Orthorhombic Cd2Zn2TeSe3 from first principles

Cd2Zn2TeSe3 was modelled from CdZnTe2 (P-4m2; itself made from CdTe by substitution) by replacing 75% of the Te by Se in an ordered pattern.

VASP relaxed the cell in PBE, with PBE PAW potentials (Zn, Se, Cd, Te), a 450 eV cutoff, Gaussian smearing of 0.02 eV. That geometry also served for the hybrid HSE06 (VASP). A copy was also relaxed with the machine-learned potential MACE-MPA-0+D3(BJ).

Computing times, on virtual CPUs of a shared server
Method | k-points | One run
PBE (VASP) | 4×4×4 | 90 s on 1 CPU
HSE06 (VASP) | 2×2×2 | 4.1 min on 1 CPU
MACE-MPA-0+D3(BJ) | n/a | under 1 s on 1 CPU
One run is the wall time to compute the 8-atom cell from scratch, at fixed geometry with those k-points, plus any analysis of its bands, orbitals and charges, which differs between methods.

Spin-orbit coupling is left out of the properties listed below, though the crystal holds Te.

The crystal is orthorhombic (Fmm2). Its primitive cell in extended XYZ format, in Å:
8
Lattice="4.2656 -4.2931 0 4.2656 4.2931 0 -4.2656 0 6.1217" pbc="T T T"
Zn 2.133 -2.051 3.014
Zn 2.133 2.051 3.014
Cd 8.441 0 0.057
Cd 4.355 0 0.057
Te -2.133 0 4.458
Se 2.133 0 4.439
Se 4.266 -2.147 1.663
Se 4.266 2.147 1.663

Zn has 3 Se at 2.50 to 2.53 and 1 Te at 2.67 Å; Cd has 3 Se at 2.68 and 1 Te at 2.81 Å.

Band gap (eV): PBE gives 0.60, HSE06 gives 1.58
Formation energy (eV/atom): PBE gives −0.591, MACE-MPA-0+D3(BJ) gives −0.545
Volume per atom (Å³): PBE gives 28.03, MACE-MPA-0+D3(BJ) gives 27.07
Bulk modulus (GPa): MACE-MPA-0+D3(BJ) gives 51
Harmonic-mean electron mass (m_e): PBE gives 0.064
Harmonic-mean hole mass (m_e): PBE gives 0.16

In PBE the gap is direct in this ordered cell; the valence edge is mainly Se p and Te p; the conduction edge is mainly Zn s, Se s and Cd s.

At 0 K, PBE finds no imaginary vibration at the zone centre. Its PBE energy of mixing from CdZnTe2 and CdZnSe2 in the P-4m2 structure is +9 meV/atom.